Relaxed structures: FeCo9

Hydrostatic pressure was applied to FeCo9. The atoms and the lattice relaxed at each pressure.

FeCo9 (Amm2), at 1.5 GPa, spin-polarized, relaxed in PBE:
{"group": "Amm2", "cell": {"a": 4.051, "b": 2.492, "c": 21.553}, "sites": [["Co", "2a", 0, 0, 0.0665], ["Co", "2a", 0, 0, 0.2661], ["Co", "2a", 0, 0, 0.4675], ["Co", "2a", 0, 0, 0.6665], ["Co", "2a", 0, 0, 0.8662], ["Co", "2b", 0.5, 0, 0.1335], ["Co", "2b", 0.5, 0, 0.3324], ["Co", "2b", 0.5, 0, 0.5345], ["Co", "2b", 0.5, 0, 0.7334], ["Fe", "2b", 0.5, 0, 0.9334]]}

FeCo9 (Amm2), at 3 GPa, spin-polarized, relaxed in PBE:
{"group": "Amm2", "cell": {"a": 4.041, "b": 2.486, "c": 21.504}, "sites": [["Co", "2a", 0, 0, 0.1338], ["Co", "2a", 0, 0, 0.3335], ["Co", "2a", 0, 0, 0.5325], ["Co", "2a", 0, 0, 0.7339], ["Co", "2a", 0, 0, 0.9335], ["Co", "2b", 0.5, 0, 0.2666], ["Co", "2b", 0.5, 0, 0.4655], ["Co", "2b", 0.5, 0, 0.6676], ["Co", "2b", 0.5, 0, 0.8665], ["Fe", "2b", 0.5, 0, 0.0666]]}

FeCo9 (Amm2), at 6 GPa, spin-polarized, relaxed in PBE:
{"group": "Amm2", "cell": {"a": 4.023, "b": 2.476, "c": 21.409}, "sites": [["Co", "2a", 0, 0, 0.1338], ["Co", "2a", 0, 0, 0.3335], ["Co", "2a", 0, 0, 0.5326], ["Co", "2a", 0, 0, 0.7339], ["Co", "2a", 0, 0, 0.9335], ["Co", "2b", 0.5, 0, 0.2666], ["Co", "2b", 0.5, 0, 0.4656], ["Co", "2b", 0.5, 0, 0.6675], ["Co", "2b", 0.5, 0, 0.8665], ["Fe", "2b", 0.5, 0, 0.0666]]}
